Relaxed structures: Cu6SnO8

One point defect at a time was put into Cu6SnO8: Sn-on-Cu antisite; Cu interstitial; Sn interstitial. The perfect cell has 30 atoms. Its lattice was held, and the atoms relaxed.

Cu6SnO8 (Fm-3m), relaxed in r2SCAN:
{"group": "Fm-3m", "cell": {"a": 9.128}, "sites": [["Cu", "24d", 0, 0.25, 0.25], ["O", "32f", 0.1401, 0.1401, 0.1401], ["Sn", "4a", 0, 0, 0]]}

A neutral Sn-on-Cu antisite in Cu6SnO8 (Fm-3m), 30-atom cell, relaxed in r2SCAN:
30
Lattice="-3.2272 5.5897 0 3.2272 1.8632 5.27 6.4545 3.7265 -5.27" pbc="T T T"
O 6.41 3.741 -3.064
Cu 4.789 4.666 -2.658
Cu 3.186 7.466 -2.662
Cu 8.031 4.661 -2.633
O 3.187 5.618 -2.241
O 4.994 4.566 -0.775
O 3.187 7.686 -0.778
O -0.012 2.068 -0.671
O -1.421 4.527 -0.705
O 1.4 4.542 -0.744
O 7.815 4.55 -0.743
Cu 4.797 2.775 -0.089
Cu -0.017 5.574 0.015
Sn 3.187 5.604 -0.027
Cu 6.403 5.602 -0.025
Sn 9.638 5.573 0.016
Cu 4.789 8.396 -0.021
Cu 8.031 8.374 -0.007
Cu 1.586 2.805 0.1
O 3.218 3.512 0.717
O 1.4 6.633 0.735
O 7.815 6.629 0.728
O 4.994 6.654 0.702
O 6.41 9.088 0.716
O -1.421 6.602 0.761
O 3.218 5.599 2.193
Sn 4.17 3.712 2.648
Cu 4.797 6.604 2.619
Cu 1.586 6.416 2.654
O -0.012 7.389 3.091

A neutral Sn-on-Cu antisite in Cu6SnO8 (Fm-3m), 30-atom cell, relaxed in PBEsol:
30
Lattice="-3.2255 5.5867 0 3.2255 1.8622 5.2672 6.4509 3.7245 -5.2672" pbc="T T T"
O 6.407 3.735 -3.053
Cu 4.789 4.663 -2.654
Cu 3.183 7.46 -2.657
Cu 8.026 4.651 -2.63
O 3.188 5.611 -2.243
O 5.002 4.561 -0.776
O 3.188 7.686 -0.775
O -0.018 2.076 -0.663
O -1.42 4.522 -0.708
O 1.388 4.538 -0.749
O 7.807 4.542 -0.741
Cu 4.799 2.778 -0.083
Cu -0.02 5.574 0.011
Sn 3.185 5.601 -0.028
Cu 6.402 5.596 -0.02
Sn 9.634 5.57 0.016
Cu 4.789 8.39 -0.019
Cu 8.026 8.371 0
Cu 1.588 2.8 0.085
O 3.212 3.507 0.701
O 1.388 6.635 0.734
O 7.807 6.627 0.733
O 5.002 6.653 0.703
O 6.407 9.075 0.723
O -1.42 6.602 0.763
O 3.212 5.612 2.189
Sn 4.176 3.711 2.645
Cu 4.799 6.594 2.615
Cu 1.588 6.428 2.651
O -0.018 7.375 3.084

A neutral Cu interstitial in Cu6SnO8 (Fm-3m), 30-atom cell, relaxed in r2SCAN:
{"group": "P4/mmm", "cell": {"a": 6.454, "c": 9.128}, "sites": [["Cu", "1b", 0, 0, 0.5], ["Cu", "2e", 0, 0.5, 0.5], ["Cu", "2f", 0, 0.5, 0], ["Cu", "8r", 0.2453, 0.2453, 0.2553], ["O", "8s", 0, 0.2806, 0.1399], ["O", "8t", 0.2196, 0.5, 0.3599], ["Sn", "1a", 0, 0, 0], ["Sn", "1d", 0.5, 0.5, 0.5]]}

A neutral Cu interstitial in Cu6SnO8 (Fm-3m), 30-atom cell, relaxed in PBEsol:
{"group": "P4/mmm", "cell": {"a": 6.451, "c": 9.123}, "sites": [["Cu", "1b", 0, 0, 0.5], ["Cu", "2e", 0, 0.5, 0.5], ["Cu", "2f", 0, 0.5, 0], ["Cu", "8r", 0.2442, 0.2442, 0.2563], ["O", "8s", 0, 0.2813, 0.1404], ["O", "8t", 0.2188, 0.5, 0.3596], ["Sn", "1a", 0, 0, 0], ["Sn", "1d", 0.5, 0.5, 0.5]]}

A neutral Sn interstitial in Cu6SnO8 (Fm-3m), 30-atom cell, relaxed in r2SCAN:
{"group": "P4/mmm", "cell": {"a": 6.454, "c": 9.128}, "sites": [["Cu", "2e", 0, 0.5, 0.5], ["Cu", "2f", 0, 0.5, 0], ["Cu", "8r", 0.2468, 0.2468, 0.2537], ["O", "8s", 0, 0.2809, 0.1389], ["O", "8t", 0.2206, 0.5, 0.359], ["Sn", "1a", 0, 0, 0], ["Sn", "1b", 0, 0, 0.5], ["Sn", "1d", 0.5, 0.5, 0.5]]}

A neutral Sn interstitial in Cu6SnO8 (Fm-3m), 30-atom cell, relaxed in PBEsol:
{"group": "P4/mmm", "cell": {"a": 6.451, "c": 9.123}, "sites": [["Cu", "2e", 0, 0.5, 0.5], ["Cu", "2f", 0, 0.5, 0], ["Cu", "8r", 0.2459, 0.2459, 0.2545], ["O", "8s", 0, 0.2815, 0.1394], ["O", "8t", 0.2197, 0.5, 0.3588], ["Sn", "1a", 0, 0, 0], ["Sn", "1b", 0, 0, 0.5], ["Sn", "1d", 0.5, 0.5, 0.5]]}
